Relaxed structures: Mg7Ti

Biaxial strain was applied to Mg7Ti in the (0001) plane. Positive strain is tensile. The atoms and the rest of the lattice relaxed, so that the only stress is the imposed one.

Mg7Ti (P-6m2), -0.75% biaxial strain in the (0001) plane, spin-polarized, relaxed in PBE (VASP):
{"group": "P-6m2", "cell": {"a": 6.308, "c": 5.028}, "sites": [["Mg", "1b", 0, 0, 0.5], ["Mg", "3j", 0.1683, 0.3366, 0], ["Mg", "3k", 0.5051, 0.0102, 0.5], ["Ti", "1e", "2/3", "1/3", 0]]}

Mg7Ti (P-6m2), +0.75% biaxial strain in the (0001) plane, spin-polarized, relaxed in PBE (VASP):
{"group": "P-6m2", "cell": {"a": 6.404, "c": 4.998}, "sites": [["Mg", "1b", 0, 0, 0.5], ["Mg", "3j", 0.1684, 0.3368, 0], ["Mg", "3k", 0.5056, 0.0113, 0.5], ["Ti", "1e", "2/3", "1/3", 0]]}

Mg7Ti (P-6m2), +1.5% biaxial strain in the (0001) plane, spin-polarized, relaxed in PBE (VASP):
{"group": "P-6m2", "cell": {"a": 6.451, "c": 4.984}, "sites": [["Mg", "1b", 0, 0, 0.5], ["Mg", "3j", 0.1685, 0.337, 0], ["Mg", "3k", 0.5059, 0.0119, 0.5], ["Ti", "1e", "2/3", "1/3", 0]]}

Mg7Ti (P-6m2), +1.5% biaxial strain in the (0001) plane, other dimensions held, spin-polarized, relaxed in PBE (VASP):
{"group": "P-6m2", "cell": {"a": 6.451, "c": 5.013}, "sites": [["Mg", "1b", 0, 0, 0.5], ["Mg", "3j", 0.1685, 0.3369, 0], ["Mg", "3k", 0.5059, 0.0119, 0.5], ["Ti", "1e", "2/3", "1/3", 0]]}
